Relaxed structures: SnGeTe2

In SnGeTe2, every Te atom was replaced by S or Se. Each began in the structure of SnGeTe2, and the atoms and the lattice relaxed within its symmetry.

SnGeTe2 (Cm), relaxed in LDA (VASP):
{"group": "Cm", "cell": {"a": 7.465, "b": 4.272, "c": 7.431, "beta": 109.35}, "sites": [["Ge", "2a", 0.4975, 0, 0.4972], ["Sn", "2a", 0.4928, 0.5, 0.9972], ["Te", "2a", 0.2172, 0, 0.7245], ["Te", "2a", 0.2295, 0.5, 0.26]]}

SnGeTe2 (Cm), relaxed in revPBE (SIESTA):
{"group": "Cm", "cell": {"a": 8.101, "b": 4.434, "c": 7.693, "beta": 108.69}, "sites": [["Ge", "2a", 0.0143, 0.5, 0.5008], ["Sn", "2a", 0.0013, 0, 0.001], ["Te", "2a", 0.2056, 0, 0.7247], ["Te", "2a", 0.2158, 0.5, 0.2525]]}

SnGeS2 (Cm), relaxed in LDA (VASP):
{"group": "Cm", "cell": {"a": 6.776, "b": 3.871, "c": 6.752, "beta": 109.16}, "sites": [["Ge", "2a", 0.4997, 0, 0.4971], ["S", "2a", 0.2163, 0, 0.7236], ["S", "2a", 0.2292, 0.5, 0.2612], ["Sn", "2a", 0.4917, 0.5, 0.9971]]}

SnGeS2 (Cm), relaxed in PBEsol (GPAW):
{"group": "Cm", "cell": {"a": 6.811, "b": 3.897, "c": 6.799, "beta": 109.18}, "sites": [["Ge", "2a", 0.4979, 0, 0.4966], ["S", "2a", 0.2175, 0, 0.724], ["S", "2a", 0.2304, 0.5, 0.2617], ["Sn", "2a", 0.4912, 0.5, 0.9967]]}

SnGeS2 (Cm), relaxed in r2SCAN (GPAW) (doubtful: it relaxed to a cell whose proportions differ from the given one's by over 8%):
{"group": "Cm", "cell": {"a": 7.452, "b": 3.891, "c": 6.757, "beta": 107.56}, "sites": [["Ge", "2a", 0.0262, 0.5, 0.5044], ["S", "2a", 0.1984, 0, 0.7197], ["S", "2a", 0.2077, 0.5, 0.2506], ["Sn", "2a", 0.0046, 0, 0.0043]]}

SnGeS2 (Cm), relaxed in revPBE (SIESTA):
{"group": "Cm", "cell": {"a": 7.346, "b": 4.027, "c": 6.978, "beta": 108.67}, "sites": [["Ge", "2a", 0.0181, 0.5, 0.5014], ["S", "2a", 0.2045, 0, 0.7232], ["S", "2a", 0.2144, 0.5, 0.2532], ["Sn", "2a", 0.0001, 0, 0.0012]]}

SnGeSe2 (Cm), relaxed in LDA (VASP):
{"group": "Cm", "cell": {"a": 7.024, "b": 4.027, "c": 7.012, "beta": 109.38}, "sites": [["Ge", "2a", 0.4967, 0, 0.4961], ["Se", "2a", 0.2182, 0, 0.7254], ["Se", "2a", 0.2307, 0.5, 0.2613], ["Sn", "2a", 0.4915, 0.5, 0.9962]]}

SnGeSe2 (Cm), relaxed in revPBE (SIESTA):
{"group": "Cm", "cell": {"a": 7.785, "b": 4.194, "c": 7.265, "beta": 108.35}, "sites": [["Ge", "2a", 0.0198, 0.5, 0.5029], ["Se", "2a", 0.2024, 0, 0.7231], ["Se", "2a", 0.2118, 0.5, 0.2506], ["Sn", "2a", 0.0029, 0, 0.0025]]}
